Relaxed structures: Ag3AsS4

In Ag3AsS4, one Ag atom in 12 (site 2 of 2) was replaced by Na or Nb. All runs used one cell of 32 atoms, in which the atoms and the lattice relaxed.

Ag3AsS4 (Pmn21), relaxed in r2SCAN+rVV10:
{"group": "Pmn2_1", "cell": {"a": 7.678, "b": 7.067, "c": 6.43}, "sites": [["Ag", "2a", 0, 0.8371, 0.9622], ["Ag", "4b", 0.2086, 0.7104, 0.5573], ["As", "2a", 0, 0.1985, 0.5343], ["S", "2a", 0, 0.1855, 0.874], ["S", "2a", 0, 0.9237, 0.375], ["S", "4b", 0.2294, 0.3609, 0.4345]]}

Na substituting for Ag (site 2 of 2) in Ag3AsS4 (Pmn21), 1 in 12, relaxed in r2SCAN:
32
Lattice="-0.0028 -7.0347 -6.6455 -0.0192 7.0276 -6.638 7.8158 -0.013 -6.6286" pbc="T T T"
S 7.765 -0.792 -17.227
Ag 5.908 -2.201 -16.232
S 7.762 -5.764 -14.237
S 3.894 0.682 -13.952
S 5.675 -2.413 -13.752
Ag 7.798 -1.047 -13.261
Ag 7.796 5.984 -13.148
As 3.881 -1.325 -13.044
Ag 5.718 2.158 -12.992
Ag 5.701 -4.862 -12.948
S 3.898 -1.314 -10.856
S 3.957 5.809 -10.939
S 7.717 -0.668 -10.687
S 1.804 2.246 -10.554
S 6.068 -4.641 -10.469
S 6.01 2.432 -10.491
Ag 3.93 -5.921 -9.9
Ag 3.964 1.041 -9.902
As 0.007 1.258 -9.792
As 7.775 1.309 -9.785
Na 1.808 4.804 -9.698
Ag 1.816 -2.197 -9.633
Ag 5.977 -2.19 -9.648
S 0.017 1.323 -7.601
S 3.913 0.715 -7.337
S 5.713 -2.404 -7.158
S 2.114 -2.391 -7.131
S 2.092 4.623 -7.024
As 3.929 -1.302 -6.47
Ag 2.04 -4.872 -6.43
Ag 2.114 2.149 -6.3
S 1.779 2.393 -3.812

Na substituting for Ag (site 2 of 2) in Ag3AsS4 (Pmn21), 1 in 12, relaxed in PBEsol:
32
Lattice="-0.0051 -6.9346 -6.5702 -0.0257 6.9295 -6.5647 7.7209 -0.0143 -6.5491" pbc="T T T"
S 7.668 -0.868 -17.031
S 7.667 -5.702 -14.033
S 3.836 0.764 -13.782
S 5.633 -2.366 -13.637
Ag 7.702 -1.044 -13.093
Ag 7.685 5.897 -12.972
As 3.835 -1.271 -12.886
Ag 5.676 2.17 -12.857
Ag 5.687 -4.738 -12.811
S 3.9 5.749 -10.789
S 3.873 -1.287 -10.681
S 7.603 -0.717 -10.587
S 1.808 2.18 -10.468
S 5.952 -4.591 -10.362
S 5.887 2.387 -10.392
Ag 3.872 -5.853 -9.73
Ag 3.902 1.016 -9.735
As -0.002 1.204 -9.689
As 7.673 1.269 -9.678
Ag 1.833 -2.199 -9.558
Na 1.774 4.705 -9.563
Ag 5.907 -2.211 -9.549
Ag 5.792 4.734 -9.513
S 0.008 1.292 -7.477
S 3.879 0.797 -7.238
S 5.68 -2.364 -7.095
S 2.051 -2.346 -7.091
S 2.03 4.567 -6.908
Ag 1.976 -4.753 -6.372
As 3.88 -1.25 -6.405
Ag 2.044 2.142 -6.249
S 1.791 2.35 -3.793

Na substituting for Ag (site 2 of 2) in Ag3AsS4 (Pmn21), 1 in 12, relaxed in r2SCAN+rVV10:
32
Lattice="0.0499 -7.0764 -6.448 -0.0173 7.108 -6.4816 7.7261 -0.0221 -6.4839" pbc="T T T"
Ag 6.144 -2.082 -15.705
S 7.728 -5.786 -13.78
S 3.878 0.523 -13.75
S 7.733 1.306 -13.783
S 5.633 4.57 -13.427
S 5.626 -2.555 -13.307
Ag 7.737 -1.155 -13.196
Ag 7.712 5.978 -13.052
As 3.838 -1.413 -12.696
Ag 5.501 -5.034 -12.585
Ag 2.23 2.029 -12.628
Ag 5.478 2.091 -12.63
S 4.021 5.919 -10.585
S 3.812 -1.323 -10.509
S 7.613 -0.521 -10.546
S 0.032 -0.589 -10.427
S 6.09 -4.529 -10.172
S 1.858 2.427 -10.164
S 5.975 2.587 -10.186
S 1.811 -4.527 -10.093
Ag 3.946 -5.81 -9.949
Ag 3.991 1.117 -9.936
As 0.061 1.392 -9.484
As 7.7 1.389 -9.523
Na 1.754 5.034 -9.512
Ag 6.009 -2.041 -9.377
Ag 1.632 -2.083 -9.222
S 3.822 0.553 -7.287
S 2.025 4.542 -6.87
S 2.108 -2.549 -6.79
As 3.908 -1.383 -6.259
Ag 2.237 2.077 -6.086

Na substituting for Ag (site 2 of 2) in Ag3AsS4 (Pmn21), 1 in 12, relaxed in HSE06:
32
Lattice="-0.0063 -7.0543 -6.6878 -0.0136 7.0442 -6.6772 7.9057 -0.0093 -6.6707" pbc="T T T"
S 7.853 -0.815 -17.294
S 7.869 -5.775 -14.356
S 3.936 0.714 -13.977
S 5.726 -2.359 -13.854
Ag 5.839 -4.827 -13.068
As 3.938 -1.306 -13.131
Ag 5.828 2.202 -13.09
S 3.964 -1.311 -10.954
S 3.979 5.798 -11.035
S 7.818 -0.691 -10.693
S 1.79 2.21 -10.617
S 6.094 2.389 -10.552
S 6.137 -4.718 -10.544
Ag 3.958 -6.009 -9.894
Ag 3.989 1.018 -9.902
As -0.005 1.236 -9.862
As 7.867 1.305 -9.851
Na 1.851 4.777 -9.762
Ag 6.02 -2.252 -9.736
Ag 1.889 -2.235 -9.745
Ag 5.936 4.82 -9.686
S 0.009 1.323 -7.681
S 3.97 0.748 -7.327
S 5.758 -2.359 -7.21
S 2.168 -2.337 -7.203
S 2.153 4.685 -7.076
Ag -0.006 -0.996 -6.597
Ag 2.027 -4.824 -6.477
As 3.975 -1.281 -6.522
Ag -0.013 6.029 -6.521
Ag 2.085 2.188 -6.377
S 1.778 2.348 -3.851

Na substituting for Ag (site 2 of 2) in Ag3AsS4 (Pmn21), 1 in 12, relaxed in HISS:
32
Lattice="-0.0074 -7.033 -6.6683 -0.0133 7.0244 -6.6591 7.8851 -0.0078 -6.6514" pbc="T T T"
S 7.831 -0.796 -17.239
S 7.851 -5.752 -14.329
S 3.927 0.699 -13.928
S 5.7 -2.343 -13.81
As 3.929 -1.303 -13.094
Ag 5.813 2.204 -13.055
Ag 5.824 -4.81 -13.034
S 3.963 5.778 -11.017
S 3.955 -1.305 -10.937
S 7.807 -0.675 -10.65
S 1.77 2.203 -10.58
S 6.129 -4.713 -10.51
S 6.089 2.376 -10.517
Ag 3.943 -5.993 -9.86
Ag 3.972 1.016 -9.867
As -0.008 1.235 -9.835
As 7.847 1.307 -9.823
Ag 1.885 -2.229 -9.722
Ag 6.007 -2.247 -9.715
Na 1.849 4.762 -9.734
Ag 5.921 4.806 -9.663
S 0.004 1.316 -7.674
S 3.958 0.732 -7.297
S 2.176 -2.322 -7.18
S 5.731 -2.342 -7.188
S 2.161 4.68 -7.058
Ag -0.004 -0.995 -6.569
Ag 2.025 -4.806 -6.459
As 3.964 -1.279 -6.504
Ag -0.012 6.015 -6.502
Ag 2.073 2.185 -6.367
S 1.759 2.337 -3.839

Nb substituting for Ag (site 2 of 2) in Ag3AsS4 (Pmn21), 1 in 12, relaxed in r2SCAN:
32
Lattice="0.1967 -7.1068 -6.7555 0.1021 6.9963 -6.6435 7.9454 -0.1031 -6.8775" pbc="T T T"
S 8.13 -1.01 -17.648
As 7.972 0.968 -16.728
Ag 6.481 -2.371 -16.329
S 7.985 0.96 -14.539
S 4.396 0.731 -13.978
S 5.968 -2.569 -13.879
Ag 7.882 6.505 -13.475
Ag 6.053 -5.165 -13.378
Ag 6.41 2.588 -13.356
As 4.264 -1.323 -13.281
Ag 2.581 2.202 -13.088
S 4.098 -1.348 -11.106
S 6.029 -5.116 -10.843
S 6.239 2.539 -10.847
S 2.014 2.1 -10.546
S 3.827 5.395 -10.214
Ag 5.979 -2.68 -10.107
Ag 4.464 0.949 -10.126
As 7.89 1.184 -10.08
Ag 2.075 -2.403 -9.852
Ag 3.832 -6.182 -9.844
Nb 2.004 4.335 -9.608
S 0.285 -5.224 -7.766
S 5.99 -2.124 -7.679
S 3.911 0.779 -7.672
S 2.505 -2.43 -7.39
S 1.995 4.78 -7.229
Ag 0.341 -1.345 -6.719
As 4.223 -1.186 -6.607
Ag 2.109 2.219 -6.534
S 0.267 -1.673 -4.087
S 1.813 2.335 -4.024

Nb substituting for Ag (site 2 of 2) in Ag3AsS4 (Pmn21), 1 in 12, relaxed in PBEsol:
32
Lattice="0.1108 -7.0257 -6.6882 0.1066 6.8239 -6.4785 7.8442 -0.1 -6.7131" pbc="T T T"
S 7.97 -1.154 -17.279
As 7.844 0.862 -16.392
Ag 6.247 -2.418 -16.06
S 7.857 0.884 -14.173
S 4.337 0.742 -13.724
S 5.902 -2.621 -13.633
Ag 5.927 -5.149 -13.124
Ag 6.256 2.448 -13.072
Ag 7.738 6.249 -13.087
As 4.18 -1.343 -13.035
Ag 2.483 2.096 -12.872
S 4.091 -1.36 -10.828
S 5.852 -5.065 -10.65
S 6.105 2.445 -10.604
S 2.002 2.005 -10.393
S 3.761 5.287 -9.97
Ag 5.971 -2.697 -9.918
Ag 4.316 0.919 -9.882
As 7.788 1.1 -9.858
Ag 2.097 -2.453 -9.774
Ag 3.71 -6.102 -9.691
Nb 1.954 4.182 -9.359
S 0.227 -5.27 -7.625
S 5.867 -2.119 -7.524
S 3.844 0.816 -7.452
S 2.358 -2.413 -7.321
S 1.904 4.723 -7.031
Ag 0.252 -1.362 -6.58
As 4.075 -1.211 -6.455
Ag 1.989 2.286 -6.532
S 0.245 -1.606 -4.03
S 1.801 2.261 -3.997
